Computed properties of Hf2VTaSi4 (Pmmm)

This crystal was built from Hf2TiMoSi4 (Pmm2; itself made from TiSi by substitution) by replacing Ti by V, then replacing Mo by Ta.

PBE: plane-wave DFT (VASP), gave the structure
PET-MAD-S 1.6: machine-learned potential, relaxed for itself

Computing times, on virtual CPUs of a shared server
Method | k-points | One run
PBE (VASP) | 10×5×8 | 3.4 min on 4 CPUs
PET-MAD-S 1.6 | n/a | under 1 s on 1 CPU
One run is the wall time to compute the 8-atom cell from scratch, at fixed geometry with those k-points, plus any analysis of its bands, orbitals and charges, which differs between methods.

A machine-learned potential finds that this structure, once disturbed, distorts and gains at least 160 meV per atom. The density of states is a broadened average over interpolated bands, and can be 20% or more from the value at the Fermi level itself.

Method | Formation energy (eV/atom) | Volume per atom (Å³) | Density of states at E_F (states/eV per atom)
PBE | −0.312 | 16.00 | 0.53
PET-MAD-S 1.6 | −0.282 | 15.91 | n/a

It has no band gap in PBE, and the states at the Fermi level are mainly V d and Hf d.

At 0 K, PET-MAD-S 1.6 finds it unstable, with imaginary vibration at the zone centre (down to 104i cm⁻¹).

The crystal is orthorhombic (Pmmm). Its primitive cell in fractional coordinates:
a, b, c = 3.678, 7.563, 4.602 Å; α, β, γ = 90°, 90°, 90°
Si 0 0.7682 0.5508
Si 0 0.2318 0.5508
Si 0.5 0.2407 0.0508
Si 0.5 0.7593 0.0508
V 0.5 0 0.5508
Ta 0 0 0.0508
Hf 0 0.5 0.0508
Hf 0.5 0.5 0.5508